Relaxed structures: MgAl2S2Se2

Biaxial strain was applied to MgAl2S2Se2 in the (0001) plane. Positive strain is tensile. Indices refer to the conventional cell of the ordered crystal (R-3m). The atoms and the rest of the lattice relaxed, so that the only stress is the imposed one.

MgAl2S2Se2 (R-3m), relaxed in LDA (CP2K):
{"group": "R-3m", "cell": {"a": 3.775, "c": 37.168}, "sites": [["Al", "6c", 0, 0, 0.2398], ["Mg", "3a", 0, 0, 0], ["S", "6c", 0, 0, 0.2978], ["Se", "6c", 0, 0, 0.123]]}

MgAl2S2Se2 (R-3m), -0.8% biaxial strain in the (0001) plane, relaxed in PBE+D3(BJ) (VASP):
{"group": "R-3m", "cell": {"a": 3.755, "c": 37.515}, "sites": [["Al", "6c", 0, 0, 0.2401], ["Mg", "3a", 0, 0, 0], ["S", "6c", 0, 0, 0.2977], ["Se", "6c", 0, 0, 0.1233]]}

MgAl2S2Se2 (R-3m), -0.8% biaxial strain in the (0001) plane, relaxed in LDA (CP2K):
{"group": "R-3m", "cell": {"a": 3.745, "c": 37.331}, "sites": [["Al", "6c", 0, 0, 0.24], ["Mg", "3a", 0, 0, 0], ["S", "6c", 0, 0, 0.2977], ["Se", "6c", 0, 0, 0.1231]]}

MgAl2S2Se2 (R-3m), -1.6% biaxial strain in the (0001) plane, relaxed in PBE+D3(BJ) (VASP):
{"group": "R-3m", "cell": {"a": 3.725, "c": 37.661}, "sites": [["Al", "6c", 0, 0, 0.2402], ["Mg", "3a", 0, 0, 0], ["S", "6c", 0, 0, 0.2975], ["Se", "6c", 0, 0, 0.1235]]}

MgAl2S2Se2 (R-3m), -1.6% biaxial strain in the (0001) plane, relaxed in LDA (CP2K):
{"group": "R-3m", "cell": {"a": 3.715, "c": 37.488}, "sites": [["Al", "6c", 0, 0, 0.2402], ["Mg", "3a", 0, 0, 0], ["S", "6c", 0, 0, 0.2975], ["Se", "6c", 0, 0, 0.1231]]}

MgAl2S2Se2 (R-3m), -2.4% biaxial strain in the (0001) plane, relaxed in PBE+D3(BJ) (VASP):
{"group": "R-3m", "cell": {"a": 3.694, "c": 37.803}, "sites": [["Al", "6c", 0, 0, 0.2403], ["Mg", "3a", 0, 0, 0], ["S", "6c", 0, 0, 0.2974], ["Se", "6c", 0, 0, 0.1236]]}

MgAl2S2Se2 (R-3m), -2.4% biaxial strain in the (0001) plane, relaxed in LDA (CP2K):
{"group": "R-3m", "cell": {"a": 3.684, "c": 37.652}, "sites": [["Al", "6c", 0, 0, 0.2404], ["Mg", "3a", 0, 0, 0], ["S", "6c", 0, 0, 0.2974], ["Se", "6c", 0, 0, 0.1232]]}

MgAl2S2Se2 (R-3m), -2.4% biaxial strain in the (0001) plane, other dimensions held, relaxed in PBE+D3(BJ) (VASP):
{"group": "R-3m", "cell": {"a": 3.694, "c": 37.361}, "sites": [["Al", "6c", 0, 0, 0.2395], ["Mg", "3a", 0, 0, 0], ["S", "6c", 0, 0, 0.2972], ["Se", "6c", 0, 0, 0.1246]]}

MgAl2S2Se2 (R-3m), -2.4% biaxial strain in the (0001) plane, other dimensions held, relaxed in LDA (CP2K):
{"group": "R-3m", "cell": {"a": 3.684, "c": 37.172}, "sites": [["Al", "6c", 0, 0, 0.2394], ["Mg", "3a", 0, 0, 0], ["S", "6c", 0, 0, 0.2972], ["Se", "6c", 0, 0, 0.1244]]}
